Computed properties of CaCdZn2O4 (P3m1)

CaCdZn2O4 was derived from MgCdZn2O4 (P3m1; itself made from ZnO by substitution) by replacing Mg by Ca.

Structure relaxed by r2SCAN in the program VASP. Also run on that structure: the hybrid HSE06@PBE (GPAW). Relaxed separately: PBEsol (VASP).

Computing times, on virtual CPUs of a shared Intel Xeon server
Method | k-points | One run
r2SCAN (VASP) | 13×13×4 | not given
r2SCAN (GPAW) | 13×13×4 | 4.7 min on 8 CPUs
PBEsol (VASP) | 13×13×4 | not given
r2SCAN+rVV10 (VASP) | 13×13×4 | not given
HSE06@PBE (GPAW) | 7×7×2 | 3.6 min on 8 CPUs
One run is the wall time to compute the 8-atom cell from scratch, at fixed geometry with those k-points, plus any analysis of its bands, orbitals and charges, which differs between methods.

The crystal is trigonal (P3m1). Its primitive cell in POSCAR format:
CaCdZn2O4
1.0
3.4562 0 0
-1.7281 2.9931 0
0 0 11.1196
O Ca Zn Cd
4 1 2 1
Direct
0.6667 0.3333 0.4404
0.3333 0.6667 0.2178
0.6667 0.3333 0.9385
0.3333 0.6667 0.661
0.6667 0.3333 0.7346
0.6667 0.3333 0.2641
0.3333 0.6667 0.4861
0.3333 0.6667 0.0181

Ca has 4 O at 2.16 to 2.27 Å; Zn has 4 O at 1.95 to 2.06 Å; Cd has 4 O at 2.18 to 2.22 Å.

Property | Method and value
Band gap (eV) | r2SCAN gives 1.19, HSE06@PBE gives 2.24, PBEsol gives 0.80
Formation energy (eV/atom) | r2SCAN gives −1.816, PBEsol gives −1.663
Volume per atom (Å³) | r2SCAN gives 14.38, PBEsol gives 14.22
Harmonic-mean electron mass (m_e) | r2SCAN gives 0.284, PBEsol gives 0.236
Harmonic-mean hole mass (m_e) | r2SCAN gives 1.67, PBEsol gives 1.60

In r2SCAN the gap is nearly direct; the valence edge is mainly O p and Zn d; the conduction edge is mainly O p, O s and Zn s.

At 0 K, the machine-learned potential MACE-MPA-0 finds no imaginary vibration in a supercell of 32 atoms.